Relaxed structures: Hf3ZrN4

Films of Hf3ZrN4 with (100) faces were cut to different thicknesses. Each has the bulk's composition, and bare surfaces. Indices refer to the conventional cell of the ordered crystal (Imm2). On the hexagonal axes of the simpler crystal in which Zr and Hf aren't told apart, (100) is of the type {11-20}. The in-plane lattice was held at the bulk's, and all atoms relaxed.

The (100) surface of Hf3ZrN4 (Imm2), 4.7 Å film, relaxed in PBE (Quantum ESPRESSO):
24
Lattice="10.917 0 0 0 5.4818 0 0 0 16.1605" pbc="T T F"
Hf 2.717 1.203 6.597
Hf 8.2 1.203 6.597
N 4.104 2.714 6.614
N 6.813 2.714 6.614
N 1.378 2.766 6.598
N 9.539 2.766 6.598
Hf 0 4.285 6.584
Zr 5.459 4.275 6.551
N 4.084 0.009 8.08
N 6.833 0.009 8.08
Zr 0 1.778 8.08
Hf 5.459 1.76 8.08
Hf 2.737 3.718 8.08
Hf 8.18 3.718 8.08
N 1.363 5.469 8.08
N 9.554 5.469 8.08
N 4.104 2.714 9.546
N 6.813 2.714 9.546
Hf 2.717 1.203 9.563
Hf 8.2 1.203 9.563
N 1.378 2.766 9.562
N 9.539 2.766 9.562
Hf 0 4.285 9.577
Zr 5.459 4.275 9.609

The (100) surface of Hf3ZrN4 (Imm2), 6.3 Å film, relaxed in PBE (Quantum ESPRESSO):
32
Lattice="10.917 0 0 0 5.4818 0 0 0 17.7408" pbc="T T F"
Zr 5.459 4.274 6.505
Hf 2.71 1.176 6.607
Hf 8.207 1.176 6.607
Hf 0 4.299 6.581
N 4.099 2.722 6.666
N 6.818 2.722 6.666
N 1.37 2.759 6.671
N 9.547 2.759 6.671
N 4.086 0.014 7.913
N 6.831 0.014 7.913
N 1.364 5.471 7.953
N 9.553 5.471 7.953
Zr 0 1.796 8.123
Hf 5.459 1.778 8.089
Hf 2.739 3.71 8.077
Hf 8.178 3.71 8.077
Zr 5.459 4.537 9.618
Hf 2.719 0.97 9.664
Hf 8.198 0.97 9.664
Hf 0 4.519 9.652
N 4.095 2.731 9.788
N 6.822 2.731 9.788
N 1.372 2.755 9.828
N 9.545 2.755 9.828
N 4.089 0.018 11.069
N 6.828 0.018 11.069
Hf 2.749 3.917 11.134
Hf 8.168 3.917 11.134
N 1.359 5.463 11.075
N 9.558 5.463 11.075
Zr 0 1.533 11.236
Hf 5.459 1.558 11.159

The (100) surface of Hf3ZrN4 (Imm2), 7.9 Å film, relaxed in PBE (Quantum ESPRESSO):
40
Lattice="10.917 0 0 0 5.4818 0 0 0 19.321" pbc="T T F"
Zr 5.459 4.285 6.509
Hf 2.716 1.171 6.599
Hf 8.201 1.171 6.599
N 1.375 2.763 6.64
N 9.542 2.763 6.64
Hf 0 4.303 6.561
N 4.107 2.715 6.653
N 6.81 2.715 6.653
N 4.087 0.013 7.977
N 6.83 0.013 7.977
N 1.365 5.47 7.996
N 9.552 5.47 7.996
Zr 0 1.809 8.084
Hf 5.459 1.793 8.087
Hf 2.739 3.688 8.075
Hf 8.178 3.688 8.075
Hf 2.726 0.947 9.661
Hf 8.191 0.947 9.661
N 4.09 2.726 9.661
N 6.827 2.726 9.661
N 1.38 2.766 9.661
N 9.537 2.766 9.661
Hf 0 4.552 9.661
Zr 5.459 4.551 9.661
Zr 0 1.809 11.237
Hf 5.459 1.793 11.234
Hf 2.739 3.688 11.246
Hf 8.178 3.688 11.246
N 4.087 0.013 11.344
N 6.83 0.013 11.344
N 1.365 5.47 11.325
N 9.552 5.47 11.325
Hf 2.716 1.171 12.722
Hf 8.201 1.171 12.722
N 4.107 2.715 12.668
N 6.81 2.715 12.668
N 1.375 2.763 12.681
N 9.542 2.763 12.681
Hf 0 4.303 12.76
Zr 5.459 4.285 12.812
